Orthorhombic InGa6P7 from first principles

The starting structure is that of GaP (F-43m), with 1/7 of the Ga replaced by In in one ordered arrangement.

Structure relaxed by PBEsol in our DFT code. Also run on that structure: the hybrid HSE06 (our DFT code). Relaxed separately: the machine-learned potential MACE-MPA-0.

Computing times, on virtual CPUs of a shared Intel Xeon server
Method | k-points | One run
PBEsol (our DFT code) | 7×7×7 | 3 min on 2 CPUs
MS0 (VASP) | 7×7×7 | not given
r2SCAN (our DFT code) | 7×7×7 | 3.6 min on 1 CPU
B1WC (VASP) | 4×4×4 | not given
HSE06 (our DFT code) | 4×4×4 | 2 min on 4 CPUs
MACE-MPA-0 | n/a | under 1 s on 1 CPU
One run is the wall time to compute the 14-atom cell from scratch, at fixed geometry with those k-points, plus any analysis of its bands, orbitals and charges, which differs between methods.

The formation energy's elemental references include orthorhombic P. The hardness isn't simulated, but is estimated as 0.151 times the shear modulus, by Teter's empirical rule. In tests on known covalent crystals, that was typically within 20% of the measured hardness, and at times 50% off. It leaves out the hardening of real samples by alloying, dopants and other defects.

Property | PBEsol | HSE06 | MACE-MPA-0
Band gap (eV) | 1.35 | 2.15 | n/a
Formation energy (eV/atom) | −0.372 | n/a | −0.392
Volume per atom (Å³) | 20.80 | n/a | 21.69
Mean static permittivity | 13.0 | n/a | n/a
Bulk modulus (GPa) | 82 | n/a | 78
Vickers hardness estimate (GPa) | 7.4 | n/a | 6.1

In PBEsol the gap is nearly direct; the valence edge is mainly P p.

At 0 K, PBEsol finds no imaginary vibration at the zone centre.

The crystal is orthorhombic, Imm2 (No. 44), with a = 3.885 Å, b = 27.248 Å, c = 5.501 Å. Its sites are P 4d (0, 0.3559, 0.745), 4d (0, 0.2156, 0.746), 4d (0, 0.0768, 0.743), 2b (1/2, 0, 0.285); Ga 4d (0, 0.1457, 0.999), 4d (0, 0.2857, 0.998), 4d (0, 0.4255, 0.001); In 2a (0, 0, 0.000). In has 4 P at 2.50 to 2.52 Å; Ga has 4 P at 2.35 to 2.37 Å.